Hexagonal PbMg2S3O12 from first principles

PbMg2S3O12 was built from CaMg2S3O12 (P63/m) by replacing Ca by Pb.

VASP relaxed the cell in r2SCAN, with PBE PAW potentials (O, Mg, S, Pb_d), a 520 eV cutoff, Gaussian smearing of 0.02 eV. A copy was also relaxed with PBE (VASP) and the machine-learned potential SevenNet-l3i5.

Computing times, on virtual CPUs of a shared server
Method | k-points | One run
r2SCAN (VASP) | 3×3×3 | 4 min on 4 CPUs
PBE (VASP) | 3×3×3 | 4.9 min on 2 CPUs
LAK (VASP) | 3×3×3 | 7.2 min on 4 CPUs
SevenNet-l3i5 | n/a | 2.2 s on 1 CPU
One run is the wall time to compute the 36-atom cell from scratch, at fixed geometry with those k-points, plus any analysis of its bands, orbitals and charges, which differs between methods.

Spin-orbit coupling is left out of the properties listed below, though the crystal holds Pb. The formation energy's elemental references include the S8 molecule.

The crystal is hexagonal, P63/m (No. 176), with a = 8.368 Å, c = 7.608 Å. Its sites are O 6h (0.1255, 0.5341, 1/4), 6h (0.0456, 0.2175, 1/4), 12i (0.4499, 0.1424, 0.090); Mg 4f (1/3, 2/3, 0.050); S 6h (0.3746, 0.0329, 1/4); Pb 2b (0, 0, 0). Mg has 6 O at 2.02 to 2.15 Å; Pb has 6 O at 2.53 Å; S has 4 O at 1.46 to 1.49 Å.

Property | Method and value
Band gap (eV) | r2SCAN gives 4.84, PBE gives 4.21
Formation energy (eV/atom) | r2SCAN gives −1.991, PBE gives −1.802, SevenNet-l3i5 gives −1.786
Volume per atom (Å³) | r2SCAN gives 12.82, PBE gives 13.69, SevenNet-l3i5 gives 13.67
Bulk modulus (GPa) | SevenNet-l3i5 gives 41
Harmonic-mean electron mass (m_e) | r2SCAN gives 1.596, PBE gives 1.605
Harmonic-mean hole mass (m_e) | r2SCAN gives 2.54, PBE gives 2.88

In r2SCAN the gap is nearly direct; the valence edge is mainly O p; the conduction edge is mainly Pb p.

At 0 K, SevenNet-l3i5 finds a vibration that is very soft or unstable.